Relaxed structures: Ca3Pt4Ga2

Films of Ca3Pt4Ga2 were cut with (001) or (110) faces. Each has the bulk's composition, and bare surfaces. Indices refer to the conventional cell of the ordered crystal (C2/m). The in-plane lattice was held at the bulk's, and all atoms relaxed.

The (001) surface of Ca3Pt4Ga2 (C2/m), 16.9 Å film, relaxed in r2SCAN:
18
Lattice="4.2418 0 0 -2.1209 5.2213 0 0 0 27.9324" pbc="T T F"
Ca 2.121 2.473 6.4
Pt 0 0.434 6.849
Ga 0 4.801 7.879
Pt 2.121 3.841 8.954
Ca 0 1.67 9.604
Pt 0 4.649 10.484
Ga 2.121 3.888 11.575
Pt 0 3.172 12.859
Ca 2.121 0.979 12.963
Ca 2.121 3.83 14.969
Pt 0 1.637 15.074
Ga 2.121 0.921 16.358
Pt 0 0.16 17.449
Ca 0 3.139 18.328
Pt 2.121 0.968 18.978
Ga 0 0.008 20.054
Pt 0 4.375 21.084
Ca 2.121 2.336 21.533

The (001) surface of Ca3Pt4Ga2 (C2/m), 16.9 Å film, relaxed in PBEsol:
18
Lattice="4.2344 0 0 -2.1172 5.1688 0 0 0 27.9324" pbc="T T F"
Ca 2.117 2.498 6.455
Pt 0 0.49 6.911
Ga 0 4.793 7.912
Pt 2.117 3.827 8.99
Ca 0 1.668 9.656
Pt 0 4.602 10.505
Ga 2.117 3.848 11.607
Pt 0 3.134 12.867
Ca 2.117 0.963 12.975
Ca 2.117 3.797 14.957
Pt 0 1.627 15.066
Ga 2.117 0.913 16.325
Pt 0 0.158 17.427
Ca 0 3.092 18.276
Pt 2.117 0.933 18.942
Ga 2.117 5.136 20.02
Pt 0 4.271 21.021
Ca 2.117 2.263 21.477

The (110) surface of Ca3Pt4Ga2 (C2/m), 7.8 Å film, relaxed in r2SCAN:
18
Lattice="8.6703 -0.0162 0 -0.9717 5.5512 0 0 0 19.8905" pbc="T T F"
Ca 4.548 5.276 6.544
Ga 1.006 4.877 6.785
Pt 7.242 4.334 6.948
Pt 5.31 2.534 7.78
Ca -0.159 1.687 8.023
Pt 3.383 0.772 8.302
Pt 0.313 4.512 9.126
Ga 6.405 4.198 9.287
Ca 3.07 3.599 9.431
Ca 5.591 1.312 10.46
Ga 2.256 0.713 10.604
Pt 8.348 0.399 10.765
Pt 5.278 4.14 11.588
Ca 0.149 3.241 11.868
Pt 3.351 2.377 12.111
Pt 1.419 0.577 12.942
Ga 7.655 0.034 13.105
Ca 3.141 5.186 13.347

The (110) surface of Ca3Pt4Ga2 (C2/m), 7.8 Å film, relaxed in PBEsol:
18
Lattice="8.6006 0 0 -0.9536 5.5036 0 0 0 19.8905" pbc="T T F"
Ca 4.536 5.221 6.567
Ga 1.024 4.818 6.77
Pt 7.207 4.254 6.959
Pt 5.276 2.504 7.782
Ca -0.142 1.647 8.038
Pt 3.354 0.765 8.292
Pt 0.319 4.479 9.119
Ga 6.343 4.176 9.293
Ca 3.057 3.577 9.436
Ca 5.543 1.31 10.455
Ga 2.258 0.711 10.597
Pt 8.282 0.408 10.772
Pt 5.246 4.122 11.598
Ca 0.142 3.24 11.853
Pt 3.324 2.383 12.109
Pt 1.393 0.633 12.932
Ga 7.576 0.069 13.121
Ca 3.111 5.169 13.323
